Relaxed structures: Pb5Se4Te

In Pb5Se4Te, every Pb atom was replaced by Ge, Cd or Sn. Each began in the structure of Pb5Se4Te, and the atoms and the lattice relaxed within its symmetry.

Pb5Se4Te (I4/mmm), relaxed in LDA (CP2K):
{"group": "I4/mmm", "cell": {"a": 4.303, "c": 30.367}, "sites": [["Pb", "2a", 0, 0, 0], ["Pb", "4e", 0, 0, 0.1997], ["Pb", "4e", 0, 0, 0.3963], ["Se", "4e", 0, 0, 0.1007], ["Se", "4e", 0, 0, 0.2986], ["Te", "2b", 0, 0, 0.5]]}

Ge5Se4Te (I4/mmm), unstable to distortion according to a learned potential, relaxed in HSE06 (our DFT code):
{"group": "I4/mmm", "cell": {"a": 4.032, "c": 28.467}, "sites": [["Ge", "2a", 0, 0, 0], ["Ge", "4e", 0, 0, 0.1985], ["Ge", "4e", 0, 0, 0.3954], ["Se", "4e", 0, 0, 0.1017], ["Se", "4e", 0, 0, 0.2996], ["Te", "2b", 0, 0, 0.5]]}

Ge5Se4Te (I4/mmm), unstable to distortion according to a learned potential, relaxed in LDA (CP2K):
{"group": "I4/mmm", "cell": {"a": 3.965, "c": 27.983}, "sites": [["Ge", "2a", 0, 0, 0], ["Ge", "4e", 0, 0, 0.1994], ["Ge", "4e", 0, 0, 0.3956], ["Se", "4e", 0, 0, 0.1014], ["Se", "4e", 0, 0, 0.2989], ["Te", "2b", 0, 0, 0.5]]}

Cd5Se4Te (I4/mmm), unstable to distortion according to a learned potential, relaxed in HSE06 (our DFT code):
{"group": "I4/mmm", "cell": {"a": 4.086, "c": 28.825}, "sites": [["Cd", "2a", 0, 0, 0], ["Cd", "4e", 0, 0, 0.2001], ["Cd", "4e", 0, 0, 0.3943], ["Se", "4e", 0, 0, 0.1027], ["Se", "4e", 0, 0, 0.2982], ["Te", "2b", 0, 0, 0.5]]}

Cd5Se4Te (I4/mmm), unstable to distortion according to a learned potential, relaxed in LDA (CP2K):
{"group": "I4/mmm", "cell": {"a": 4.014, "c": 28.428}, "sites": [["Cd", "2a", 0, 0, 0], ["Cd", "4e", 0, 0, 0.2001], ["Cd", "4e", 0, 0, 0.3946], ["Se", "4e", 0, 0, 0.1024], ["Se", "4e", 0, 0, 0.2984], ["Te", "2b", 0, 0, 0.5]]}

Sn5Se4Te (I4/mmm), relaxed in HSE06 (our DFT code):
{"group": "I4/mmm", "cell": {"a": 4.312, "c": 30.391}, "sites": [["Se", "4e", 0, 0, 0.1007], ["Se", "4e", 0, 0, 0.2987], ["Sn", "2a", 0, 0, 0], ["Sn", "4e", 0, 0, 0.1999], ["Sn", "4e", 0, 0, 0.3964], ["Te", "2b", 0, 0, 0.5]]}

Sn5Se4Te (I4/mmm), relaxed in LDA (CP2K):
{"group": "I4/mmm", "cell": {"a": 4.229, "c": 29.824}, "sites": [["Se", "4e", 0, 0, 0.1005], ["Se", "4e", 0, 0, 0.2986], ["Sn", "2a", 0, 0, 0], ["Sn", "4e", 0, 0, 0.2], ["Sn", "4e", 0, 0, 0.3962], ["Te", "2b", 0, 0, 0.5]]}

Sn5Se4Te (I4/mmm), held on the lattice of Pb5Se4Te, relaxed in HSE06 (our DFT code):
{"group": "I4/mmm", "cell": {"a": 4.421, "c": 31.2}, "sites": [["Se", "4e", 0, 0, 0.1031], ["Se", "4e", 0, 0, 0.302], ["Sn", "2a", 0, 0, 0], ["Sn", "4e", 0, 0, 0.1962], ["Sn", "4e", 0, 0, 0.3945], ["Te", "2b", 0, 0, 0.5]]}

Sn5Se4Te (I4/mmm), held on the lattice of Pb5Se4Te, relaxed in LDA (CP2K):
{"group": "I4/mmm", "cell": {"a": 4.303, "c": 30.372}, "sites": [["Se", "4e", 0, 0, 0.101], ["Se", "4e", 0, 0, 0.2989], ["Sn", "2a", 0, 0, 0], ["Sn", "4e", 0, 0, 0.1998], ["Sn", "4e", 0, 0, 0.396], ["Te", "2b", 0, 0, 0.5]]}
